Relaxed structures: SnCdO2

Hydrostatic pressure was applied to SnCdO2. The atoms and the lattice relaxed at each pressure.

SnCdO2 (P4mm), unstable to distortion according to a learned potential, relaxed in vdW-DF-cx (SIESTA):
{"group": "P4mm", "cell": {"a": 4.046, "c": 13.766}, "sites": [["Cd", "1a", 0, 0, 0.6003], ["Cd", "1b", 0.5, 0.5, 0.2529], ["Cd", "1b", 0.5, 0.5, 0.7223], ["O", "2c", 0, 0.5, 0.011], ["O", "2c", 0, 0.5, 0.3235], ["O", "2c", 0, 0.5, 0.666], ["Sn", "1a", 0, 0, 0.0957], ["Sn", "1a", 0, 0, 0.3942], ["Sn", "1b", 0.5, 0.5, 0.9336]]}

SnCdO2 (P4mm), at 1 GPa, relaxed in rev-vdW-DF2 (VASP):
{"group": "P4mm", "cell": {"a": 3.971, "c": 13.943}, "sites": [["Cd", "1a", 0, 0, 0.5951], ["Cd", "1b", 0.5, 0.5, 0.2514], ["Cd", "1b", 0.5, 0.5, 0.7278], ["O", "2c", 0, 0.5, 0.0074], ["O", "2c", 0, 0.5, 0.3286], ["O", "2c", 0, 0.5, 0.6664], ["Sn", "1a", 0, 0, 0.093], ["Sn", "1a", 0, 0, 0.3959], ["Sn", "1b", 0.5, 0.5, 0.9322]]}

SnCdO2 (P4mm), at 1 GPa, relaxed in vdW-DF-cx (SIESTA):
{"group": "P4mm", "cell": {"a": 4.017, "c": 13.667}, "sites": [["Cd", "1a", 0, 0, 0.5986], ["Cd", "1b", 0.5, 0.5, 0.2494], ["Cd", "1b", 0.5, 0.5, 0.7247], ["O", "2c", 0, 0.5, 0.0118], ["O", "2c", 0, 0.5, 0.3226], ["O", "2c", 0, 0.5, 0.6662], ["Sn", "1a", 0, 0, 0.0982], ["Sn", "1a", 0, 0, 0.3937], ["Sn", "1b", 0.5, 0.5, 0.9341]]}

SnCdO2 (P4mm), at 2 GPa, relaxed in rev-vdW-DF2 (VASP):
{"group": "P4mm", "cell": {"a": 3.94, "c": 13.862}, "sites": [["Cd", "1a", 0, 0, 0.5936], ["Cd", "1b", 0.5, 0.5, 0.248], ["Cd", "1b", 0.5, 0.5, 0.7303], ["O", "2c", 0, 0.5, 0.0081], ["O", "2c", 0, 0.5, 0.3276], ["O", "2c", 0, 0.5, 0.6665], ["Sn", "1a", 0, 0, 0.0956], ["Sn", "1a", 0, 0, 0.3953], ["Sn", "1b", 0.5, 0.5, 0.9328]]}

SnCdO2 (P4mm), at 2 GPa, relaxed in vdW-DF-cx (SIESTA):
{"group": "P4mm", "cell": {"a": 3.985, "c": 13.618}, "sites": [["Cd", "1a", 0, 0, 0.5968], ["Cd", "1b", 0.5, 0.5, 0.2463], ["Cd", "1b", 0.5, 0.5, 0.7271], ["O", "2c", 0, 0.5, 0.0123], ["O", "2c", 0, 0.5, 0.3222], ["O", "2c", 0, 0.5, 0.6662], ["Sn", "1a", 0, 0, 0.1005], ["Sn", "1a", 0, 0, 0.3934], ["Sn", "1b", 0.5, 0.5, 0.9345]]}

SnCdO2 (P4mm), at 3 GPa, relaxed in rev-vdW-DF2 (VASP):
{"group": "P4mm", "cell": {"a": 3.918, "c": 13.765}, "sites": [["Cd", "1a", 0, 0, 0.5924], ["Cd", "1b", 0.5, 0.5, 0.2448], ["Cd", "1b", 0.5, 0.5, 0.7323], ["O", "2c", 0, 0.5, 0.0092], ["O", "2c", 0, 0.5, 0.3263], ["O", "2c", 0, 0.5, 0.6666], ["Sn", "1a", 0, 0, 0.0982], ["Sn", "1a", 0, 0, 0.3944], ["Sn", "1b", 0.5, 0.5, 0.9337]]}

SnCdO2 (P4mm), at 3 GPa, relaxed in vdW-DF-cx (SIESTA):
{"group": "P4mm", "cell": {"a": 3.958, "c": 13.56}, "sites": [["Cd", "1a", 0, 0, 0.5955], ["Cd", "1b", 0.5, 0.5, 0.2437], ["Cd", "1b", 0.5, 0.5, 0.7292], ["O", "2c", 0, 0.5, 0.0127], ["O", "2c", 0, 0.5, 0.3216], ["O", "2c", 0, 0.5, 0.6664], ["Sn", "1a", 0, 0, 0.1024], ["Sn", "1a", 0, 0, 0.3931], ["Sn", "1b", 0.5, 0.5, 0.9348]]}
